Sr2Y2CuAgSeSTe4 (Cm)

This crystal was built from SrYCuSeTe2 (Cmcm) by replacing 50% of the Se by S in an ordered pattern, then making a 2 + 2 superlattice of Cu and Ag (100) planes (on the ordered crystal's own axes).

How was it computed?
Structure relaxed by r2SCAN in the program VASP. Also run on that structure: the hybrid HSE06 (VASP).

Computing times, on virtual CPUs of a shared Intel Xeon server
Method | k-points | One run
r2SCAN (VASP) | 5×5×1 | not given
r2SCAN (GPAW) | 5×5×1 | 63 min on 8 CPUs
MS1 (VASP) | 5×5×1 | not given
HSE06 (VASP) | 3×3×1 | not given
One run is the wall time to compute the 24-atom cell from scratch, at fixed geometry with those k-points, plus any analysis of its bands, orbitals and charges, which differs between methods.

Spin-orbit coupling is left out of the properties listed below, though the crystal holds Te. The formation energy's elemental references include the S8 molecule.

What does the calculation predict?
Property | Method and value
Band gap (eV) | r2SCAN gives 1.07, HSE06 gives 1.50
Formation energy (eV/atom) | r2SCAN gives −1.557
Volume per atom (Å³) | r2SCAN gives 27.90
Harmonic-mean electron mass (m_e) | r2SCAN gives 0.495

In r2SCAN the gap is indirect; the valence edge is mainly Te p and Cu d. PBEsol in the program GPAW disagrees on the band gap, giving 0.55 eV.

What is known of its stability?
At 0 K, the machine-learned potential MACE-MPA-0 finds no imaginary vibration in a supercell of 48 atoms.

Where are the atoms?
Monoclinic, Cm (No. 8), with a = 14.462 Å, b = 4.320 Å, c = 21.436 Å, β = 90.0°
Ag 2a (0.4798, 0, 0.6263), 2a (0.5258, 0, 0.3737)
Cu 2a (0.4794, 0, 0.1238), 2a (0.5247, 0, 0.8761)
S 2a (0.0779, 0, 0.6260), 2a (0.0647, 0, 0.1241)
Se 2a (0.9331, 0, 0.8757), 2a (0.9197, 0, 0.3742)
Sr 2a (0.7297, 0, 0.6275), 2a (0.7234, 0, 0.1223), 2a (0.2717, 0, 0.8772), 2a (0.2637, 0, 0.3732)
Y 2a (0.0006, 0, 0.5029), 2a (0.0009, 0, 0.0027), 2a (0.0028, 0, 0.7488), 2a (0.9989, 0, 0.2456)
Te 2a (0.6437, 0, 0.7836), 2a (0.6473, 0, 0.2743), 2a (0.3536, 0, 0.7235), 2a (0.3571, 0, 0.2144), 2a (0.3536, 0, 0.5294), 2a (0.3571, 0, 0.0325), 2a (0.6438, 0, 0.9691), 2a (0.6469, 0, 0.4732)